LuTiGe4 (Amm2)

LuTiGe4 was built from ScHfGe4 (Amm2) by replacing Sc by Lu, then replacing Hf by Ti.

The geometry is from r2SCAN (500 eV cutoff) under symmetry constraints. Values from PBEsol and the machine-learned potential PET-OMAD-S follow a separate relaxation.

Computing times, on virtual CPUs of a shared AMD EPYC server
Method | k-points | One run
r2SCAN | 10×10×5 | 2 min on 1 CPU
PBEsol | 10×10×5 | 72 s on 1 CPU
r2SCAN+SOC | 10×10×5 | 1.9 min on 2 CPUs
PET-OMAD-S | n/a | under 1 s on 1 CPU
One run is the wall time to compute the 6-atom cell from scratch, at fixed geometry with those k-points, plus any analysis of its bands, orbitals and charges, which differs between methods.

The density of states is a broadened average over interpolated bands, and can be 20% or more from the value at the Fermi level itself.

data_LuTiGe4
_symmetry_space_group_name_H-M 'Amm2'
_symmetry_Int_Tables_number 38
_cell_length_a 3.748
_cell_length_b 3.777
_cell_length_c 15.235
_cell_angle_alpha 90
_cell_angle_beta 90
_cell_angle_gamma 90
loop_
_atom_site_label
_atom_site_fract_x
_atom_site_fract_y
_atom_site_fract_z
Lu1 0 0 0.0024
Ge1 0 0 0.6529
Ge2 0 0 0.3288
Ge3 0.5 0 0.4393
Ge4 0.5 0 0.1543
Ti1 0.5 0 0.7897

Property | r2SCAN | PBEsol | PET-OMAD-S
Formation energy (eV/atom) | −0.495 | −0.567 | −0.575
Volume per atom (Å³) | 17.97 | 17.42 | 17.51
Bulk modulus (GPa) | n/a | 99 | 93
Density of states at E_F (states/eV per atom) | 0.33 | 0.34 | n/a
Shear modulus (GPa) | n/a | 69 | 59
Debye temperature from elasticity (K) | n/a | 369 | 342
Highest phonon at Γ (cm⁻¹) | 255 | 255 | 249

It has no band gap in r2SCAN, and the states at the Fermi level are mainly Ge p, Ti d and Lu d.

At 0 K, r2SCAN finds no imaginary vibration at the zone centre.